Relaxed structures: Pt2Te3

In Pt2Te3, one Pt atom in 16 (next to 3 Pt and 3 Te) was replaced by Cd or Sb. All runs used one cell of 40 atoms, in which the atoms and the lattice relaxed.

Pt2Te3 (R-3m), relaxed in rVV10:
{"group": "R-3m", "cell": {"a": 4.094, "c": 52.789}, "sites": [["Pt", "6c", 0, 0, 0.0515], ["Pt", "6c", 0, 0, 0.1526], ["Te", "6c", 0, 0, 0.255], ["Te", "6c", 0, 0, 0.3585], ["Te", "6c", 0, 0, 0.4623]]}

Pt2Te3 (R-3m), relaxed in HSE06+D3(BJ):
{"group": "R-3m", "cell": {"a": 3.974, "c": 48.857}, "sites": [["Pt", "6c", 0, 0, 0.0514], ["Pt", "6c", 0, 0, 0.1522], ["Te", "6c", 0, 0, 0.2541], ["Te", "6c", 0, 0, 0.3576], ["Te", "6c", 0, 0, 0.4614]]}

Cd substituting for Pt (next to 3 Pt and 3 Te) in Pt2Te3 (R-3m), 1 in 16, relaxed in r2SCAN+D3(BJ):
{"group": "R3m", "cell": {"a": 8.058, "c": 51.47}, "sites": [["Cd", "3a", 0, 0, 0.8468], ["Pt", "3a", 0, 0, 0.0512], ["Pt", "3a", 0, 0, 0.1525], ["Pt", "3a", 0, 0, 0.9485], ["Pt", "9b", 0.0057, 0.5029, 0.1514], ["Pt", "9b", 0.1667, 0.3334, 0.3847], ["Pt", "9b", 0.1672, 0.3344, 0.1802], ["Pt", "9b", 0.1674, 0.3348, 0.2823], ["Te", "3a", 0, 0, 0.2557], ["Te", "3a", 0, 0, 0.3585], ["Te", "3a", 0, 0, 0.4617], ["Te", "3a", 0, 0, 0.5372], ["Te", "3a", 0, 0, 0.6421], ["Te", "3a", 0, 0, 0.7449], ["Te", "9b", 0.0001, 0.5001, 0.6415], ["Te", "9b", 0.0005, 0.5003, 0.7447], ["Te", "9b", 0.0009, 0.5004, 0.3585], ["Te", "9b", 0.0015, 0.5007, 0.2553], ["Te", "9b", 0.1674, 0.3347, 0.7956], ["Te", "9b", 0.1774, 0.3548, 0.8728]]}

Cd substituting for Pt (next to 3 Pt and 3 Te) in Pt2Te3 (R-3m), 1 in 16, relaxed in rVV10:
{"group": "R3m", "cell": {"a": 8.226, "c": 52.872}, "sites": [["Cd", "3a", 0, 0, 0.1531], ["Pt", "3a", 0, 0, 0.0515], ["Pt", "3a", 0, 0, 0.8475], ["Pt", "3a", 0, 0, 0.9488], ["Pt", "9b", 0.0001, 0.5001, 0.9486], ["Pt", "9b", 0.0008, 0.5004, 0.1532], ["Pt", "9b", 0.0015, 0.5008, 0.051], ["Pt", "9b", 0.1695, 0.3391, 0.1819], ["Te", "3a", 0, 0, 0.2552], ["Te", "3a", 0, 0, 0.3579], ["Te", "3a", 0, 0, 0.4629], ["Te", "3a", 0, 0, 0.5384], ["Te", "3a", 0, 0, 0.6415], ["Te", "3a", 0, 0, 0.7441], ["Te", "9b", 0.0015, 0.5007, 0.5378], ["Te", "9b", 0.0215, 0.5108, 0.4605], ["Te", "9b", 0.1667, 0.3335, 0.6918], ["Te", "9b", 0.1669, 0.3338, 0.5887], ["Te", "9b", 0.1671, 0.3342, 0.9748], ["Te", "9b", 0.1674, 0.3349, 0.078]]}

Cd substituting for Pt (next to 3 Pt and 3 Te) in Pt2Te3 (R-3m), 1 in 16, relaxed in HSE06+D3(BJ):
{"group": "R3m", "cell": {"a": 7.983, "c": 48.939}, "sites": [["Cd", "3a", 0, 0, 0.1523], ["Pt", "3a", 0, 0, 0.0513], ["Pt", "3a", 0, 0, 0.848], ["Pt", "3a", 0, 0, 0.9489], ["Pt", "9b", 0.0014, 0.5007, 0.153], ["Pt", "9b", 0.0019, 0.5009, 0.0508], ["Pt", "9b", 0.1667, 0.3335, 0.2821], ["Pt", "9b", 0.1687, 0.3375, 0.1823], ["Te", "3a", 0, 0, 0.2544], ["Te", "3a", 0, 0, 0.3568], ["Te", "3a", 0, 0, 0.4616], ["Te", "3a", 0, 0, 0.539], ["Te", "3a", 0, 0, 0.6425], ["Te", "3a", 0, 0, 0.7446], ["Te", "9b", 0.0013, 0.5007, 0.5391], ["Te", "9b", 0.0214, 0.5107, 0.4596], ["Te", "9b", 0.1669, 0.3337, 0.5879], ["Te", "9b", 0.1669, 0.3338, 0.6908], ["Te", "9b", 0.1669, 0.3339, 0.9758], ["Te", "9b", 0.1674, 0.3347, 0.0788]]}

Sb substituting for Pt (next to 3 Pt and 3 Te) in Pt2Te3 (R-3m), 1 in 16, relaxed in r2SCAN+D3(BJ):
{"group": "R3m", "cell": {"a": 8.054, "c": 51.425}, "sites": [["Pt", "3a", 0, 0, 0.051], ["Pt", "3a", 0, 0, 0.1526], ["Pt", "3a", 0, 0, 0.9487], ["Pt", "9b", 0.0008, 0.5004, 0.8475], ["Pt", "9b", 0.0049, 0.5025, 0.1516], ["Pt", "9b", 0.1669, 0.3337, 0.3846], ["Pt", "9b", 0.1675, 0.3351, 0.2823], ["Sb", "3a", 0, 0, 0.8434], ["Te", "3a", 0, 0, 0.2553], ["Te", "3a", 0, 0, 0.3585], ["Te", "3a", 0, 0, 0.4601], ["Te", "3a", 0, 0, 0.5369], ["Te", "3a", 0, 0, 0.6425], ["Te", "3a", 0, 0, 0.7448], ["Te", "9b", 0.0005, 0.5003, 0.3582], ["Te", "9b", 0.0013, 0.5006, 0.7447], ["Te", "9b", 0.0016, 0.5008, 0.2554], ["Te", "9b", 0.1667, 0.3334, 0.975], ["Te", "9b", 0.1693, 0.3386, 0.795], ["Te", "9b", 0.1774, 0.3548, 0.8742]]}

Sb substituting for Pt (next to 3 Pt and 3 Te) in Pt2Te3 (R-3m), 1 in 16, relaxed in rVV10:
{"group": "R3m", "cell": {"a": 8.225, "c": 52.906}, "sites": [["Pt", "3a", 0, 0, 0.0513], ["Pt", "3a", 0, 0, 0.8473], ["Pt", "3a", 0, 0, 0.949], ["Pt", "9b", 0.0004, 0.5002, 0.9487], ["Pt", "9b", 0.002, 0.501, 0.0509], ["Pt", "9b", 0.1669, 0.3338, 0.4859], ["Pt", "9b", 0.1695, 0.339, 0.1817], ["Sb", "3a", 0, 0, 0.1566], ["Te", "3a", 0, 0, 0.2554], ["Te", "3a", 0, 0, 0.3575], ["Te", "3a", 0, 0, 0.463], ["Te", "3a", 0, 0, 0.5399], ["Te", "3a", 0, 0, 0.6414], ["Te", "3a", 0, 0, 0.7444], ["Te", "9b", 0.0001, 0.5, 0.3584], ["Te", "9b", 0.0054, 0.5027, 0.5383], ["Te", "9b", 0.0225, 0.5112, 0.4592], ["Te", "9b", 0.167, 0.3339, 0.975], ["Te", "9b", 0.1673, 0.3347, 0.5888], ["Te", "9b", 0.1675, 0.335, 0.0777]]}

Sb substituting for Pt (next to 3 Pt and 3 Te) in Pt2Te3 (R-3m), 1 in 16, relaxed in HSE06+D3(BJ):
{"group": "R3m", "cell": {"a": 7.978, "c": 48.985}, "sites": [["Pt", "3a", 0, 0, 0.0511], ["Pt", "3a", 0, 0, 0.8478], ["Pt", "3a", 0, 0, 0.9493], ["Pt", "9b", 0.0004, 0.5002, 0.9489], ["Pt", "9b", 0.0019, 0.5009, 0.0507], ["Pt", "9b", 0.1669, 0.3338, 0.4857], ["Pt", "9b", 0.1689, 0.3378, 0.1821], ["Sb", "3a", 0, 0, 0.1562], ["Te", "3a", 0, 0, 0.2545], ["Te", "3a", 0, 0, 0.3566], ["Te", "3a", 0, 0, 0.4618], ["Te", "3a", 0, 0, 0.5407], ["Te", "3a", 0, 0, 0.6425], ["Te", "3a", 0, 0, 0.7448], ["Te", "9b", 0.0049, 0.5024, 0.5395], ["Te", "9b", 0.0213, 0.5106, 0.4582], ["Te", "9b", 0.1669, 0.3337, 0.6905], ["Te", "9b", 0.1669, 0.3337, 0.976], ["Te", "9b", 0.1674, 0.3349, 0.5881], ["Te", "9b", 0.1675, 0.335, 0.0786]]}
